Crystal record: CaNi4Sb2 (P42/mnm)

The starting structure is a calculated one from the Alexandria database (agm005955434).

Our DFT code relaxed the cell in r2SCAN, with our DFT code's soft PAW datasets, plane waves to 500 eV, Gaussian smearing of 0.1 eV. That geometry also served for the hybrid HSE06 (our DFT code). A copy was also relaxed with PBEsol (our DFT code).

Computing times, on virtual CPUs of a shared AMD EPYC server
Method | k-points | One run
r2SCAN (our DFT code) | 4×4×8 | 95 s on 1 CPU
r2SCAN (VASP) | 4×4×8 | not given
PBEsol (our DFT code) | 4×4×8 | 62 s on 1 CPU
r2SCAN-L (VASP) | 4×4×8 | not given
r2SCAN (our DFT code, second run) | 4×4×8 | 71 s on 1 CPU
HSE06 (our DFT code) | 4×4×8 | 1.8 min on 8 CPUs
PBEsol+DMFT (w2dynamics) | 10×4×4 | not given
One run is the wall time to compute the 14-atom cell from scratch, at fixed geometry with those k-points, plus any analysis of its bands, orbitals and charges, which differs between methods. DMFT's k-points and times are for primitive cells, which can have fewer atoms, and one run covers its bands and all the iterations of its loop.

The properties listed below are for a state with no moment on Ni. HSE06 tends to make a metal's bands too wide and its moments too large, so a GGA is often nearer to measurement. The density of states is a broadened average over interpolated bands, and can be 20% or more from the value at the Fermi level itself.

The crystal is tetragonal (P42/mnm). Its primitive cell in extended XYZ format, in Å:
14
Lattice="7.6247 0 0 0 7.6247 0 0 0 3.9225" pbc="T T T"
Ca 0 0 0
Ca 3.812 3.812 1.961
Ni 1.074 4.453 0
Ni 6.551 3.172 0
Ni 6.985 4.886 1.961
Ni 0.64 2.738 1.961
Ni 4.886 6.985 1.961
Ni 2.738 0.64 1.961
Ni 3.172 6.551 0
Ni 4.453 1.074 0
Sb 2.129 2.129 0
Sb 5.495 5.495 0
Sb 1.683 5.942 1.961
Sb 5.942 1.683 1.961

Property | Method and value
Formation energy (eV/atom) | r2SCAN gives −0.321, PBEsol gives −0.352
Volume per atom (Å³) | r2SCAN gives 16.29, PBEsol gives 15.90
Bulk modulus (GPa) | PBEsol gives 119
Density of states within 0.4 eV of E_F (states/eV per atom) | r2SCAN gives 0.85, HSE06 gives 0.54, PBEsol gives 0.86
Shear modulus (GPa) | PBEsol gives 45
Debye temperature from elasticity (K) | PBEsol gives 320

It has no band gap in r2SCAN, and the states at the Fermi level are mainly Ni d. It has none in HSE06 either. Dynamical mean-field theory (PBEsol+DMFT in w2dynamics; U = 8.5 eV and J = 0.93 eV on Ni d; a static U of 2 eV on Sb p) describes the paramagnet at 600 K. Such results depend on U and J, and some true Mott insulators stay metals. The paramagnet is a Fermi liquid. It has a mass enhancement of 1.5 and no large unscreened d moment.

At 0 K, PBEsol finds no imaginary vibration at the zone centre.